Relaxed structures: AuSn3Sb

Films of AuSn3Sb with (001) faces were cut to different thicknesses. Each has the bulk's composition, and bare surfaces. Indices refer to the conventional cell of the ordered crystal (P21/c). The in-plane lattice was held at the bulk's, and all atoms relaxed.

The (001) surface of AuSn3Sb (P21/c), 5.9 Å film, relaxed in r2SCAN:
10
Lattice="10.3249 0 0 0 4.4685 0 0 0 17.4554" pbc="T T F"
Sn 2.02 1.117 6.694
Sn 0.054 3.351 6.965
Sn 7.34 3.351 7.24
Au 5.911 1.117 7.973
Sb 3.961 3.351 8.071
Sb 0.734 1.117 9.384
Au 9.108 3.351 9.483
Sn 7.679 1.117 10.215
Sn 4.64 1.117 10.49
Sn 2.675 3.351 10.762

The (001) surface of AuSn3Sb (P21/c), 5.9 Å film, relaxed in PBEsol:
10
Lattice="10.0382 0 0 0 4.4714 0 0 0 17.4554" pbc="T T F"
Sn 2.102 1.118 6.591
Sn 0.115 3.353 6.917
Sn 7.096 3.353 7.288
Au 5.653 1.118 8
Sb 3.769 3.354 8.174
Sb 0.795 1.118 9.282
Au 8.949 3.354 9.456
Sn 7.506 1.118 10.167
Sn 4.449 1.118 10.539
Sn 2.462 3.354 10.865

The (001) surface of AuSn3Sb (P21/c), 11.9 Å film, relaxed in r2SCAN:
20
Lattice="10.3249 0 0 0 4.4685 0 0 0 23.4022" pbc="T T F"
Sn 1.904 1.116 6.449
Sn 10.023 3.351 6.817
Sn 7.002 3.351 7.531
Sb 3.693 3.351 7.859
Au 5.527 1.117 8.235
Sb 0.544 1.117 9.065
Au 9.052 3.351 9.5
Sn 7.514 1.117 10.338
Sn 2.518 3.353 10.559
Sn 4.504 1.119 11.039
Sn 9.107 3.353 12.363
Sn 0.769 1.119 12.843
Sn 6.097 3.352 13.064
Au 4.56 1.117 13.902
Sb 2.742 3.351 14.337
Au 8.085 3.351 15.168
Sb 9.918 1.117 15.543
Sn 6.609 1.117 15.872
Sn 3.588 1.116 16.585
Sn 1.382 3.35 16.953

The (001) surface of AuSn3Sb (P21/c), 11.9 Å film, relaxed in PBEsol:
20
Lattice="10.0382 0 0 0 4.4714 0 0 0 23.4022" pbc="T T F"
Sn 1.998 1.12 6.402
Sn 9.789 3.352 6.798
Sn 6.877 3.354 7.718
Sb 3.571 3.354 7.966
Au 5.397 1.119 8.353
Sb 0.635 1.115 8.987
Au 8.991 3.351 9.572
Sn 7.423 1.118 10.497
Sn 2.227 3.355 10.636
Sn 4.296 1.119 10.979
Sn 8.937 3.355 12.423
Sn 0.968 1.119 12.767
Sn 5.811 3.354 12.905
Au 4.242 1.115 13.83
Sb 2.561 3.351 14.415
Au 7.836 3.354 15.049
Sb 9.663 1.119 15.436
Sn 6.357 1.119 15.684
Sn 3.445 1.116 16.605
Sn 1.197 3.355 17

The (001) surface of AuSn3Sb (P21/c), 17.8 Å film, relaxed in r2SCAN:
30
Lattice="10.3249 0 0 0 4.4685 0 0 0 29.3491" pbc="T T F"
Sn 0.149 2.722 6.748
Sn 4.401 3.502 6.888
Sn 7.665 3.497 7.234
Au 6.011 1.271 7.344
Sb 1.302 0.43 8.26
Sn 7.823 1.298 9.572
Au 9.495 3.54 9.553
Sb 3.936 3.277 9.743
Sn 1.378 2.659 10.963
Sn 5.262 1.03 11.059
Sn 8.647 3.725 12.247
Sn 1.903 0.416 12.834
Au 4.202 1.644 13.531
Sn 6.026 3.596 13.527
Sb 9.657 1.464 13.876
Sb 2.547 3.004 15.473
Sn 6.177 0.872 15.822
Au 8.002 2.825 15.818
Sn 10.301 4.053 16.515
Sn 3.557 0.743 17.102
Sn 6.941 3.439 18.29
Sn 0.501 1.81 18.386
Sb 8.268 1.191 19.606
Au 2.708 0.929 19.796
Sn 4.381 3.17 19.778
Sb 0.577 4.039 21.089
Au 6.192 3.198 22.005
Sn 4.539 0.971 22.115
Sn 7.803 0.967 22.461
Sn 1.73 1.747 22.601

The (001) surface of AuSn3Sb (P21/c), 17.8 Å film, relaxed in PBEsol:
30
Lattice="10.0382 0 0 0 4.4714 0 0 0 29.3491" pbc="T T F"
Sn 0.303 2.848 6.907
Sn 4.227 3.754 6.969
Sn 7.495 3.74 7.191
Au 5.826 1.521 7.46
Sb 1.525 0.565 8.41
Sn 7.742 1.445 9.546
Au 9.358 3.664 9.546
Sb 3.904 3.345 9.825
Sn 1.354 2.417 10.971
Sn 5.257 1.097 11.114
Sn 8.501 3.944 12.203
Sn 1.946 0.151 12.934
Sn 5.876 3.583 13.497
Au 4.164 1.52 13.622
Sb 9.491 1.677 13.899
Sb 2.374 2.795 15.45
Au 7.701 2.952 15.727
Sn 5.989 0.888 15.852
Sn 9.919 4.32 16.416
Sn 3.364 0.528 17.146
Sn 6.608 3.375 18.235
Sn 0.472 2.054 18.378
Sb 7.961 1.126 19.524
Au 2.507 0.807 19.803
Sn 4.122 3.026 19.803
Sb 0.302 3.907 20.939
Au 6.039 2.95 21.889
Sn 4.37 0.732 22.158
Sn 7.638 0.717 22.38
Sn 1.523 1.624 22.442
